Trigonal As2PBr from first principles

The starting structure is that of BiSe (P-3m1), with Se replaced by equal parts of P and Br and Bi replaced by As in one ordered arrangement.

How was it computed?
VASP relaxed the cell in PBE+D3(BJ), with PBE PAW potentials (P, As, Br), a 370 eV cutoff, Gaussian smearing of 0.1 eV.

Computing times, on virtual CPUs of a shared server
Method | k-points | One run
PBE+D3(BJ) (VASP) | 10×10×2 | 3.2 min on 1 CPU
revTPSS (VASP) | 10×10×2 | 8.9 min on 2 CPUs
One run is the wall time to compute the 12-atom cell from scratch, at fixed geometry with those k-points, plus any analysis of its bands, orbitals and charges, which differs between methods.

A machine-learned potential finds that this structure, once disturbed, distorts and gains at least 93 meV per atom. The density of states is a broadened average over interpolated bands, and can be 20% or more from the value at the Fermi level itself. The formation energy's elemental references include the Br2 molecule and orthorhombic P.

Where are the atoms?
The crystal is trigonal (P3m1). Its primitive cell in extended XYZ format, in Å:
12
Lattice="3.698 0 0 -1.849 3.2026 0 0 0 21.553" pbc="T T T"
P 0 0 13.125
P 0 0 7.934
P 1.849 1.068 4.745
As 1.849 1.068 9.857
As 0 2.135 11.199
As 1.849 1.068 14.34
As 0 2.135 6.719
As 0 0 18.887
As 0 0 3.508
Br 0 2.135 17.134
Br 1.849 1.068 20.519
Br 0 2.135 1.35

What does the calculation predict?
Property | PBE+D3(BJ)
Formation energy (eV/atom) | −0.040
Volume per atom (Å³) | 21.27
Density of states within 0.4 eV of E_F (states/eV per atom) | 0.34

It has no band gap in PBE+D3(BJ), and the states at the Fermi level are mainly As p and Br p.